Relaxed structures: FeMoO4Cl

In FeMoO4Cl, every O atom was replaced by S or Se. Each began in the structure of FeMoO4Cl, and the atoms and the lattice relaxed within its symmetry.

FeMoO4Cl (P4/nmm), spin-polarized, relaxed in rVV10:
{"group": "P4/nmm", "origin": 2, "cell": {"a": 6.723, "c": 5.34}, "sites": [["Cl", "2c", 0.25, 0.25, 0.3057], ["Fe", "2c", 0.25, 0.25, 0.7216], ["Mo", "2a", 0.25, 0.75, 0], ["O", "8i", 0.036, 0.75, 0.1981]]}

FeMoS4Cl (P4/nmm), spin-polarized, relaxed in r2SCAN+rVV10:
{"group": "P4/nmm", "origin": 2, "cell": {"a": 7.947, "c": 5.601}, "sites": [["Cl", "2c", 0.25, 0.25, 0.2788], ["Fe", "2c", 0.25, 0.25, 0.8949], ["Mo", "2a", 0.25, 0.75, 0], ["S", "8i", 0.0354, 0.75, 0.2453]]}
